Relaxed structures: VNi5As

In VNi5As, a fraction x of the As atoms was replaced by P. Every composition used one cell of 14 atoms with 2 of these sites, and the atoms and the lattice relaxed.

VNi5As (P4/mmm), spin-polarized, relaxed in PBEsol (VASP):
{"group": "P4/mmm", "cell": {"a": 3.532, "c": 6.642}, "sites": [["As", "1d", 0.5, 0.5, 0.5], ["Ni", "1c", 0.5, 0.5, 0], ["Ni", "4i", 0, 0.5, 0.263], ["V", "1a", 0, 0, 0]]}

VNi5As (P4/mmm), spin-polarized, relaxed in LDA (our DFT code) (doubtful):
{"group": "P4/mmm", "cell": {"a": 3.485, "c": 6.605}, "sites": [["As", "1d", 0.5, 0.5, 0.5], ["Ni", "1c", 0.5, 0.5, 0], ["Ni", "4i", 0, 0.5, 0.262], ["V", "1a", 0, 0, 0]]}

V2Ni10AsP (I4/mmm), spin-polarized, relaxed in PBEsol (VASP):
{"group": "I4/mmm", "cell": {"a": 5.058, "c": 12.601}, "sites": [["As", "2a", 0, 0, 0], ["Ni", "4e", 0, 0, 0.2478], ["Ni", "16m", 0.2447, 0.2447, 0.388], ["P", "2b", 0, 0, 0.5], ["V", "4d", 0, 0.5, 0.25]]}

V2Ni10AsP (I4/mmm), spin-polarized, relaxed in LDA (our DFT code):
{"group": "I4/mmm", "cell": {"a": 5.001, "c": 12.487}, "sites": [["As", "2a", 0, 0, 0], ["Ni", "4e", 0, 0, 0.2479], ["Ni", "16m", 0.245, 0.245, 0.3877], ["P", "2b", 0, 0, 0.5], ["V", "4d", 0, 0.5, 0.25]]}

VNi5P (P4/mmm), spin-polarized, relaxed in r2SCAN (our DFT code):
{"group": "P4/mmm", "cell": {"a": 3.56, "c": 6.259}, "sites": [["Ni", "1c", 0.5, 0.5, 0], ["Ni", "4i", 0, 0.5, 0.2874], ["P", "1d", 0.5, 0.5, 0.5], ["V", "1a", 0, 0, 0]]}

VNi5P (P4/mmm), spin-polarized, relaxed in PBEsol (VASP):
{"group": "P4/mmm", "cell": {"a": 3.564, "c": 6.165}, "sites": [["Ni", "1c", 0.5, 0.5, 0], ["Ni", "4i", 0, 0.5, 0.2847], ["P", "1d", 0.5, 0.5, 0.5], ["V", "1a", 0, 0, 0]]}

VNi5P (P4/mmm), spin-polarized, relaxed in LDA (our DFT code):
{"group": "P4/mmm", "cell": {"a": 3.529, "c": 6.093}, "sites": [["Ni", "1c", 0.5, 0.5, 0], ["Ni", "4i", 0, 0.5, 0.2843], ["P", "1d", 0.5, 0.5, 0.5], ["V", "1a", 0, 0, 0]]}
